Relaxed structures: FeSi

The amount of Ti in FeSi was varied, by putting it in place of one Fe atom in cells of 32, 16 and 8 atoms. In each cell the atoms and the lattice relaxed.

FeSi (P213), relaxed in PBE0 (our DFT code):
{"group": "P2_13", "cell": {"a": 4.38}, "sites": [["Fe", "4a", 0.1141, 0.1141, 0.1141], ["Si", "4a", 0.0912, 0.5912, 0.9088]]}

Ti substituting for Fe in FeSi (P213), 6.25% Ti, spin-polarized, relaxed in r2SCAN (our DFT code):
{"group": "R3", "cell": {"a": 12.563, "c": 7.773}, "sites": [["Fe", "9b", 0.0054, 0.4983, 0.1162], ["Fe", "9b", 0.0097, 0.6321, 0.634], ["Fe", "9b", 0.0129, 0.135, 0.6286], ["Fe", "9b", 0.0376, 0.2044, 0.9636], ["Fe", "9b", 0.1804, 0.4656, 0.9634], ["Si", "3a", 0, 0, 0.4123], ["Si", "9b", 0.0487, 0.3478, 0.1925], ["Si", "9b", 0.0571, 0.8499, 0.2078], ["Si", "9b", 0.1469, 0.702, 0.1966], ["Si", "9b", 0.1475, 0.1253, 0.8493], ["Si", "9b", 0.1665, 0.8277, 0.7455], ["Ti", "3a", 0, 0, 0.0955]]}

Ti substituting for Fe in FeSi (P213), 6.25% Ti, spin-polarized, relaxed in PBEsol (our DFT code) (doubtful):
{"group": "R3", "cell": {"a": 12.504, "c": 7.732}, "sites": [["Fe", "9b", 0.0014, 0.4974, 0.1142], ["Fe", "9b", 0.008, 0.1313, 0.6275], ["Fe", "9b", 0.0112, 0.6315, 0.6317], ["Fe", "9b", 0.0369, 0.2046, 0.9647], ["Fe", "9b", 0.179, 0.4654, 0.964], ["Si", "3a", 0, 0, 0.4157], ["Si", "9b", 0.0511, 0.3526, 0.1967], ["Si", "9b", 0.057, 0.8494, 0.208], ["Si", "9b", 0.1432, 0.1208, 0.8479], ["Si", "9b", 0.1435, 0.6956, 0.1955], ["Si", "9b", 0.1675, 0.3358, 0.7447], ["Ti", "3a", 0, 0, 0.0996]]}

Ti substituting for Fe in FeSi (P213), 6.25% Ti, spin-polarized, relaxed in r2SCAN+rVV10 (our DFT code):
{"group": "R3", "cell": {"a": 12.539, "c": 7.757}, "sites": [["Fe", "9b", 0.0053, 0.4984, 0.1158], ["Fe", "9b", 0.0098, 0.6322, 0.6341], ["Fe", "9b", 0.0131, 0.1351, 0.6287], ["Fe", "9b", 0.0374, 0.2046, 0.9636], ["Fe", "9b", 0.1805, 0.4657, 0.9635], ["Si", "3a", 0, 0, 0.4124], ["Si", "9b", 0.0487, 0.3478, 0.1927], ["Si", "9b", 0.0571, 0.8498, 0.2077], ["Si", "9b", 0.147, 0.702, 0.1967], ["Si", "9b", 0.1474, 0.1253, 0.8493], ["Si", "9b", 0.1666, 0.8278, 0.7453], ["Ti", "3a", 0, 0, 0.0957]]}

Ti substituting for Fe in FeSi (P213), 12.5% Ti, relaxed in r2SCAN (our DFT code):
{"group": "R3", "cell": {"a": 6.296, "c": 15.609}, "sites": [["Fe", "3a", 0, 0, 0.4425], ["Fe", "9b", 0.0036, 0.2601, 0.6835], ["Fe", "9b", 0.092, 0.3871, 0.8529], ["Si", "3a", 0, 0, 0.2936], ["Si", "3a", 0, 0, 0.7897], ["Si", "9b", 0.0229, 0.7733, 0.5644], ["Si", "9b", 0.0462, 0.763, 0.075], ["Ti", "3a", 0, 0, 0.9468]]}

Ti substituting for Fe in FeSi (P213), 12.5% Ti, relaxed in PBEsol (our DFT code):
{"group": "R3", "cell": {"a": 6.294, "c": 15.582}, "sites": [["Fe", "3a", 0, 0, 0.443], ["Fe", "9b", 0.0035, 0.2608, 0.6831], ["Fe", "9b", 0.0931, 0.3881, 0.8528], ["Si", "3a", 0, 0, 0.2937], ["Si", "3a", 0, 0, 0.7894], ["Si", "9b", 0.0231, 0.7731, 0.5649], ["Si", "9b", 0.046, 0.7631, 0.0748], ["Ti", "3a", 0, 0, 0.9467]]}

Ti substituting for Fe in FeSi (P213), 12.5% Ti, relaxed in r2SCAN+rVV10 (our DFT code):
{"group": "R3", "cell": {"a": 6.284, "c": 15.581}, "sites": [["Fe", "3a", 0, 0, 0.4427], ["Fe", "9b", 0.0031, 0.2599, 0.6834], ["Fe", "9b", 0.0922, 0.3873, 0.8528], ["Si", "3a", 0, 0, 0.2937], ["Si", "3a", 0, 0, 0.7898], ["Si", "9b", 0.0229, 0.7733, 0.5645], ["Si", "9b", 0.046, 0.7628, 0.0749], ["Ti", "3a", 0, 0, 0.9468]]}

Ti substituting for Fe in FeSi (P213), 12.5% Ti, relaxed in PBE0 (our DFT code):
{"group": "R3", "cell": {"a": 6.263, "c": 15.53}, "sites": [["Fe", "3a", 0, 0, 0.4405], ["Fe", "9b", 0.0005, 0.2552, 0.6847], ["Fe", "9b", 0.0845, 0.3805, 0.8536], ["Si", "3a", 0, 0, 0.2925], ["Si", "3a", 0, 0, 0.7901], ["Si", "9b", 0.0221, 0.769, 0.5637], ["Si", "9b", 0.0473, 0.7659, 0.0749], ["Ti", "3a", 0, 0, 0.9463]]}

Ti substituting for Fe in FeSi (P213), 12.5% Ti, relaxed in HSE06 (our DFT code):
{"group": "R3", "cell": {"a": 6.265, "c": 15.537}, "sites": [["Fe", "3a", 0, 0, 0.4405], ["Fe", "9b", 0.0011, 0.2557, 0.6847], ["Fe", "9b", 0.0848, 0.3807, 0.8536], ["Si", "3a", 0, 0, 0.2926], ["Si", "3a", 0, 0, 0.79], ["Si", "9b", 0.0221, 0.7693, 0.5637], ["Si", "9b", 0.0475, 0.766, 0.0749], ["Ti", "3a", 0, 0, 0.9463]]}

Ti substituting for Fe in FeSi (P213), 25% Ti, relaxed in r2SCAN (our DFT code):
{"group": "R3", "cell": {"a": 6.367, "c": 7.989}, "sites": [["Fe", "9b", 0.0804, 0.6856, 0.2967], ["Si", "3a", 0, 0, 0.423], ["Si", "9b", 0.0253, 0.2544, 0.8573], ["Ti", "3a", 0, 0, 0.1149]]}

Ti substituting for Fe in FeSi (P213), 25% Ti, relaxed in PBEsol (our DFT code):
{"group": "R3", "cell": {"a": 6.366, "c": 7.952}, "sites": [["Fe", "9b", 0.0801, 0.6857, 0.2969], ["Si", "3a", 0, 0, 0.4228], ["Si", "9b", 0.0259, 0.2558, 0.8574], ["Ti", "3a", 0, 0, 0.1145]]}

Ti substituting for Fe in FeSi (P213), 25% Ti, relaxed in LDA (GPAW):
{"group": "R3", "cell": {"a": 6.33, "c": 7.892}, "sites": [["Fe", "9b", 0.0794, 0.6859, 0.2969], ["Si", "3a", 0, 0, 0.4237], ["Si", "9b", 0.0257, 0.2565, 0.8571], ["Ti", "3a", 0, 0, 0.1145]]}

Ti substituting for Fe in FeSi (P213), 25% Ti, relaxed in r2SCAN+rVV10 (our DFT code):
{"group": "R3", "cell": {"a": 6.357, "c": 7.97}, "sites": [["Fe", "9b", 0.0802, 0.6861, 0.2968], ["Si", "3a", 0, 0, 0.4231], ["Si", "9b", 0.0252, 0.2547, 0.8573], ["Ti", "3a", 0, 0, 0.1147]]}

Ti substituting for Fe in FeSi (P213), 25% Ti, relaxed in HSE06 (our DFT code):
{"group": "R3", "cell": {"a": 6.362, "c": 7.887}, "sites": [["Fe", "9b", 0.073, 0.6853, 0.2962], ["Si", "3a", 0, 0, 0.4264], ["Si", "9b", 0.0227, 0.2607, 0.8576], ["Ti", "3a", 0, 0, 0.112]]}
